Crystal record: ZrS2O8 (C2/m)

ZrS2O8 was modelled from PtS2O8 (C2/m) by replacing Pt by Zr.

Structure relaxed by r2SCAN+rVV10 in the program VASP. Also run on that structure: the hybrid HSE06 (VASP).

Computing times, on virtual CPUs of a shared Intel Xeon server
Method | k-points | One run
r2SCAN+rVV10 (VASP) | 5×5×6 | 3.8 min on 2 CPUs
r2SCAN (VASP) | 5×5×6 | 6.5 min on 1 CPU
DD-PBE0 (VASP) | 3×3×3 | 3.9 min on 8 CPUs
HSE06 (VASP) | 3×3×3 | 3.6 min on 8 CPUs
HSE06+BSE (VASP) | 5×5×7 | 16 min on 16 CPUs
One run is the wall time to compute the 11-atom cell from scratch, at fixed geometry with those k-points, plus any analysis of its bands, orbitals and charges, which differs between methods. One run of DD-PBE0 (VASP) leaves out the run for its permittivity. The time of a method with +BSE in its name includes its semilocal bands and screening, but not the run whose gap it borrows.

A machine-learned potential finds that this structure, once disturbed, distorts and gains at least 97 meV per atom. The formation energy's elemental references include the S8 molecule. Optical values are for the mean permittivity over polarisations, from direct transitions, broadened by 0.1 eV or more, and lack excitons, local fields and phonons. They have a k-mesh of their own (8×8×10), which can leave them a few per cent off. For HSE06 they come from the transitions of r2SCAN+rVV10, all moved by the difference between the direct gaps, which can jump by a few tenths of an eV where that gap changes its k-point or its bands. The onset of absorption is not the band gap. In tests on known crystals, it was typically 23% too low in PBEsol and 8% too low in r2SCAN, but 9% too high with the hybrid HSE06.

The crystal is monoclinic (C2/m). Its primitive cell in JSON:
{"lattice_angstrom": [[4.8189, -2.9569, -0.1633], [4.8189, 2.9569, -0.1633], [-0.9363, 0.0, 4.8463]], "species": ["O", "O", "O", "O", "O", "O", "O", "O", "S", "S", "Zr"], "fractional": [[0.153, 0.153, 0.3663], [0.847, 0.847, 0.6337], [0.352, 0.352, 0.7559], [0.648, 0.648, 0.2441], [0.9339, 0.3263, 0.7849], [0.0661, 0.6737, 0.2151], [0.6737, 0.0661, 0.2151], [0.3263, 0.9339, 0.7849], [0.2012, 0.2012, 0.6761], [0.7988, 0.7988, 0.3239], [0.0, 0.0, 0.0]]}

Band gap (eV): r2SCAN+rVV10 gives 3.84, HSE06 gives 5.17
Formation energy (eV/atom): r2SCAN+rVV10 gives −2.011
Volume per atom (Å³): r2SCAN+rVV10 gives 12.47
Onset of strong absorption (10 per μm), in eV: r2SCAN+rVV10 gives 4.67, HSE06 gives 5.72

In r2SCAN+rVV10 the gap is indirect; the valence edge is mainly O p; the conduction edge is mainly Zr d. Local-orbital LDA in the program SIESTA disagrees on the volume per atom, giving 10.98 Å³. The hybrid DD-PBE0 in the program VASP disagrees on the band gap, giving 6.59 eV. Excitons were added by the Bethe-Salpeter equation (HSE06+BSE, in VASP), on r2SCAN bands moved rigidly to the gap of HSE06. In tests, such excitons' binding energies lay 10 to 90% above those of published calculations. The ions are held still. In a polar crystal their screening weakens the real binding, at times severalfold if it is well under 1 eV. The equation's k-mesh and limited bands can put its refractive index 5% off, or 10% near the absorption edge. HSE06's gap is often 1 to 3 eV too narrow in a wide-gap crystal, and about 1 eV in a thin film, which puts the excitons too low by as much, and an index up to 15% too high. In HSE06+BSE, the lowest direct exciton's binding energy is 1.79 eV, the lowest bright exciton's energy is 4.40 eV, the onset of strong absorption is 4.29 eV and the mean refractive index at 589 nm is 1.83. The binding energy counts from the smallest direct gap, and that exciton is dark or weak.